Relaxed structures: CSi2N4

Films of CSi2N4 with (010) faces were cut to different thicknesses. Each has the bulk's composition, and bare surfaces. Indices refer to the conventional cell of the ordered crystal (P21/m). The in-plane lattice was held at the bulk's, and all atoms relaxed.

The (010) surface of CSi2N4 (P21/m), 4.1 Å film, relaxed in PBEsol:
21
Lattice="7.2881 -0.0002 0 -3.5204 6.274 0 0 0 15.7565" pbc="T T F"
N -0.075 4.208 6.167
N 1.384 1.678 6.414
Si -0.049 2.423 6.516
N -2.413 4.312 6.515
N 5.084 0.585 6.553
Si 1.3 5.24 6.648
C -1.258 4.772 6.725
Si 2.183 1.267 7.878
C 5.049 1.287 7.878
N 3.771 2.076 7.878
N -1.097 2.204 7.878
Si 3.883 3.808 7.878
N 2.222 4.408 7.878
N -0.87 5.665 7.878
C -1.258 4.772 9.031
Si 1.3 5.24 9.109
N 5.084 0.585 9.204
Si -0.049 2.423 9.241
N -2.413 4.312 9.241
N 1.384 1.678 9.343
N -0.075 4.208 9.59

The (010) surface of CSi2N4 (P21/m), 5.5 Å film, relaxed in PBEsol:
28
Lattice="7.2881 -0.0002 0 -3.5204 6.274 0 0 0 17.1348" pbc="T T F"
N 1.53 1.92 6.136
N -0.035 4.355 6.091
N 5.306 0.646 6.395
Si 0.161 2.693 6.442
N -2.385 4.655 6.685
C -1.157 5.006 6.732
Si 1.099 5.501 6.926
C 5.127 1.667 7.19
N -0.561 6.026 7.427
Si 2.369 1.404 7.474
N 3.927 2.254 7.559
N -0.964 2.28 7.667
Si 3.913 4.028 7.877
N 2.206 4.637 8.051
N 1.562 1.637 9.083
Si -0.146 2.246 9.258
N 4.732 3.994 9.468
N -0.159 4.02 9.576
N 4.328 0.248 9.708
Si 1.399 4.87 9.661
C -1.359 4.607 9.945
Si 2.669 0.773 10.209
C 4.925 1.268 10.403
N 6.153 1.619 10.45
Si 3.607 3.581 10.693
N -1.538 5.628 10.74
N 3.803 1.919 11.044
N 2.238 4.354 10.999

The (010) surface of CSi2N4 (P21/m), 6.9 Å film, relaxed in PBEsol:
35
Lattice="7.2881 -0.0002 0 -3.5204 6.274 0 0 0 18.5131" pbc="T T F"
N -0.048 4.311 6.303
N 1.361 1.848 6.375
N -2.31 4.255 6.514
Si -0.078 2.557 6.567
N 4.848 0.45 6.702
Si 1.446 5.117 6.658
C -1.244 4.868 6.863
Si 2.177 1.294 7.759
N -1.115 2.073 7.849
Si 3.999 3.747 7.825
N 2.398 4.387 7.848
C 4.973 1.222 7.899
N 3.771 2.048 7.872
N -1.151 5.811 7.957
N 5.044 0.447 9.257
N 1.356 1.709 9.257
Si -0.185 2.452 9.257
N 0.001 4.191 9.257
N 4.833 4.266 9.257
C -1.224 5.039 9.257
Si 1.58 4.983 9.257
C 4.973 1.222 10.614
N 3.771 2.048 10.641
N -1.151 5.811 10.556
N -1.115 2.073 10.664
Si 3.999 3.747 10.688
N 2.398 4.387 10.665
Si 2.177 1.294 10.754
C -1.244 4.868 11.65
N 4.848 0.45 11.811
Si -0.078 2.557 11.947
Si 1.446 5.117 11.855
N -2.31 4.255 11.999
N 1.361 1.848 12.138
N -0.048 4.311 12.21
